Hexagonal GdFe6Sn6 from first principles

The starting structure is that of ScFe6Sn6 (P6/mmm), with Sc replaced by Gd.

VASP relaxed the atoms and the lattice in PBE+U, with PBE PAW potentials (Fe_pv, Sn_d, Gd), a 520 eV cutoff, Gaussian smearing of 0.1 eV, U = 6 eV on Gd f and 6×6×3 k-points along the computed cell's own vectors. The spins are collinear and spin–orbit coupling is left out, so no moment has an orbital part. An atom's moment is the part within a sphere round it, so the atoms' moments needn't add up to the cell's. In a test, such moments on V to Ni lay typically 0.2 to 0.4 μB from measured ordered moments. In a test, a search of spin orders like the one below ended with antiparallel spins for three in four known antiferromagnets, and with parallel ones for seven in eight ferromagnets.

Computing times, on virtual CPUs of a shared Intel Xeon server
Method | k-points | Work | Runs | Total CPU time
PBE+U (VASP) | 6×6×3 | 1 cell of 13 atoms, relaxed | 4 | 3.1 h
A total includes any relaxation, mostly from another method's geometry, and further runs for band edges, spin states, other properties or references, whose cells and meshes can differ.

The PBE+U formation energy is against the pure elements, each relaxed by the same method, and has no fitted corrections. In a test on known compounds, such values lay typically 0.05 eV per atom from measured enthalpies, and over 0.18 in one case of ten. It doesn't show whether the crystal is stable against other compounds.

The crystal is hexagonal (P6/mmm). Its 13-atom cell in JSON:
{"lattice_angstrom": [[5.4342, 0.0, 0.0], [-2.7171, 4.7061, 0.0], [0.0, 0.0, 8.985]], "species": ["Fe", "Fe", "Fe", "Fe", "Fe", "Fe", "Sn", "Sn", "Sn", "Sn", "Sn", "Sn", "Gd"], "fractional": [[0.5, 0.5, 0.7527], [0.5, 0.0, 0.7527], [0.0, 0.5, 0.7527], [0.5, 0.5, 0.2473], [0.5, 0.0, 0.2473], [0.0, 0.5, 0.2473], [0.6667, 0.3333, 0.0], [0.3333, 0.6667, 0.0], [0.6667, 0.3333, 0.5], [0.3333, 0.6667, 0.5], [0.0, 0.0, 0.6621], [0.0, 0.0, 0.3379], [0.0, 0.0, 0.0]]}

Spin moments in μB, in the same order of atoms:
PBE+U: 2.34 2.34 2.34 2.34 2.34 2.34 −0.08 −0.08 −0.07 −0.07 −0.08 −0.08 −7.00

Net spin moment of the 13-atom cell: PBE+U gives 5.88 μB
Formation energy: PBE+U gives −0.097 eV/atom
Volume: PBE+U gives 17.68 Å³ per atom

In PBE+U the state given has antiparallel spins that don't cancel, and no gap or one of under 0.1 eV. Its spins started with sizes of 3 μB on Fe and 7 μB on Gd. The crystal was first relaxed from a start with the spin of Gd opposed to those of the 3d metals, and two other patterns of signs were then tried at that geometry. The first state is the one given. The nearest other had parallel spins, with a net moment of 20.17 μB for this cell, and lay 15 meV per atom of Fe or Gd above it. An order that wasn't tried may lie lower. The relaxation kept the symmetry of the atoms and their starting spins. Any distortions of under 0.02 Å were then averaged out.